TiZnMg2 (P4/mmm)

TiZnMg2 was built from TiZnIn2 (P4/mmm) by replacing In by Mg.

The geometry is from PBEsol (our DFT code, 420 eV cutoff) under symmetry constraints. Values from the hybrid HSE06 (our DFT code), the machine-learned potential SevenNet-l3i5 and r2SCAN (our DFT code) follow a separate relaxation.

Computing times, on virtual CPUs of a shared AMD EPYC server
Method | k-points | One run
PBEsol (our DFT code) | 9×9×9 | 17 s on 1 CPU
r2SCAN (our DFT code) | 9×9×9 | 14 s on 1 CPU
TM (VASP) | 9×9×9 | not given
HSE06 (our DFT code) | 7×7×7 | 35 s on 2 CPUs
HSE03 (our DFT code) | 7×7×7 | 32 s on 2 CPUs
SevenNet-l3i5 | n/a | under 1 s on 1 CPU
PBEsol+DMFT (w2dynamics) | 14×14×12 | not given
One run is the wall time to compute the 4-atom cell from scratch, at fixed geometry with those k-points, plus any analysis of its bands, orbitals and charges, which differs between methods. DMFT's k-points and times are for primitive cells, which can have fewer atoms, and one run covers its bands and all the iterations of its loop.

PBEsol: This metal's shear constants change too much with the k-mesh or smearing to give. The Fermi velocity is from interpolated bands, which at times puts it 10 to 20% too low. HSE06 tends to make a metal's bands too wide and its moments too large, so a GGA is often nearer to measurement. The density of states is a broadened average over interpolated bands, and can be 20% or more from the value at the Fermi level itself.

The crystal is tetragonal (P4/mmm). Its primitive cell in POSCAR format:
TiZnMg2
1.0
4.038 0 0
0 4.038 0
0 0 4.3046
Ti Zn Mg
1 1 2
Direct
0 0 0
0.5 0.5 0
0 0.5 0.5
0.5 0 0.5

Property | PBEsol | HSE06 | SevenNet-l3i5 | r2SCAN
Formation energy (eV/atom) | 0.039 | 0.071 | −0.001 | 0.032
Volume per atom (Å³) | 17.55 | 17.96 | 18.28 | 17.83
Bulk modulus (GPa) | 70 | 69 | 63 | n/a
Density of states at E_F (states/eV per atom) | 0.86 | 0.51 | n/a | 0.78
Highest phonon at Γ (cm⁻¹) | 334 | 333 | 287 | 339
Mean Fermi velocity (10⁵ m/s) | 3.2 | 4.9 | n/a | 3.5

It has no band gap in PBEsol, and the states at the Fermi level are mainly Ti d. It has none in HSE06 or HSE03 either. Dynamical mean-field theory (PBEsol+DMFT in w2dynamics; U = 3.7 eV and J = 0.57 eV on Ti d) describes the paramagnet at 600 K. Such results depend on U and J. The paramagnet is a metal whose quasiparticles are damped, so its mass enhancement is rough. It has a mass enhancement of 1.8 and unscreened d moments of up to 1.0 μB.

At 0 K, PBEsol finds no imaginary vibration at the zone centre. In PBEsol it is unstable against its elements.